Hf2Zr2NbO10 (R-3m)

This crystal was built from Hf2Zr2TiO10 (R-3m; itself made from ZrO2 by substitution) by replacing Ti by Nb.

PBEsol: plane-wave DFT, gave the structure
MACE-MPA-0: machine-learned potential, relaxed for itself

Computing times, on virtual CPUs of a shared Intel Xeon (Granite Rapids) server
Method | k-points | One run
PBEsol | 10×10×10 | 3.1 min on 2 CPUs
r2SCAN | 10×10×10 | 3.8 min on 2 CPUs
MACE-MPA-0 | n/a | under 1 s on 1 CPU
One run is the wall time to compute the 15-atom cell from scratch, at fixed geometry with those k-points, plus any analysis of its bands, orbitals and charges, which differs between methods.

A machine-learned potential finds that this structure, once disturbed, distorts and gains at least 9 meV per atom. The density of states is a broadened average over interpolated bands, and can be 20% or more from the value at the Fermi level itself. The orbitals' densities at the program's own Fermi level add up to more than the PBEsol density of states. Two such values in three are over 10% too low, and some by half.

Property | Method and value
Formation energy (eV/atom) | PBEsol gives −3.257, MACE-MPA-0 gives −3.345
Volume per atom (Å³) | PBEsol gives 10.63, MACE-MPA-0 gives 11.05
Bulk modulus (GPa) | MACE-MPA-0 gives 251
Density of states within 0.4 eV of E_F (states/eV per atom) | PBEsol gives 0.27

It has no band gap in PBEsol, and the states at the Fermi level are mainly Nb d.

At 0 K, MACE-MPA-0 finds it unstable, with imaginary vibration in a supercell of 60 atoms (down to 199i cm⁻¹).

The crystal is trigonal, R-3m (No. 166, hexagonal axes), with a = 3.556 Å, c = 43.677 Å. Its sites are O 6c (0, 0, 0.4510), 6c (0, 0, 0.1511), 6c (0, 0, 0.2491), 6c (0, 0, 0.0509), 6c (0, 0, 0.3501); Nb 3b (0, 0, 1/2); Zr 6c (0, 0, 0.2996); Hf 6c (0, 0, 0.1010).